Monoclinic Cu3AgCd2Si2Te8 from first principles

This crystal was built from Cu2CdSiTe4 (I-42m) by replacing 25% of the Cu by Ag in an ordered pattern.

Method
HSE06: hybrid DFT (VASP), gave the structure
r2SCAN: meta-GGA DFT (VASP), relaxed for itself

Computing times, on virtual CPUs of a shared Intel Xeon server
Method | k-points | One run
HSE06 (VASP) | 2×2×2 | 7.4 min on 12 CPUs
r2SCAN (VASP) | 4×4×3 | 4 min on 12 CPUs
HSEsol (VASP) | 2×2×2 | 2.9 min on 16 CPUs
One run is the wall time to compute the 16-atom cell from scratch, at fixed geometry with those k-points, plus any analysis of its bands, orbitals and charges, which differs between methods. Semilocal runs correct the energies, forces and stresses of HSE06 (VASP) for a coarse k-mesh, and a single run's time leaves them out.

Spin-orbit coupling is left out of the properties listed below, though the crystal holds Te. The HSE06 k-mesh is coarse, which can put its gap about 0.05 eV off.

Properties
Property | Method and value
Band gap (eV) | HSE06 gives 1.23, r2SCAN gives 0.66
Formation energy (eV/atom) | HSE06 gives −0.299, r2SCAN gives −0.228
Volume per atom (Å³) | HSE06 gives 29.07, r2SCAN gives 28.84

In HSE06 the gap is direct in this ordered cell; the valence edge is mainly Te p and Cu d. PBEsol in the program VASP disagrees on the band gap, giving 0.31 eV. Local-orbital WC in the program SIESTA disagrees on the band gap, giving 0.33 eV.

Stability
At 0 K, the machine-learned potential PET-OMat-S finds no imaginary vibration at the zone centre. Its HSE06 energy of mixing from Cu2CdSiTe4 and Ag2CdSiTe4 in the I-42m structure is +4 meV/atom.

Structure
data_Cu3AgCd2Si2Te8
_symmetry_space_group_name_H-M 'C2'
_symmetry_Int_Tables_number 5
_cell_length_a 8.78
_cell_length_b 12.056
_cell_length_c 8.788
_cell_angle_alpha 90
_cell_angle_beta 90.02
_cell_angle_gamma 90
loop_
_atom_site_label
_atom_site_fract_x
_atom_site_fract_y
_atom_site_fract_z
Si1 0.2518 0.7501 0.2456
Ag1 0 0.5005 0.5
Cu1 0 0.9992 0
Cu2 0 0.9959 0.5
Cu3 0 0.5038 0
Cd1 0.2522 0.2497 0.2477
Te1 0.021 0.3779 0.7632
Te2 0.0239 0.8816 0.2492
Te3 0.2378 0.1248 0.5239
Te4 0.2497 0.6161 0.0219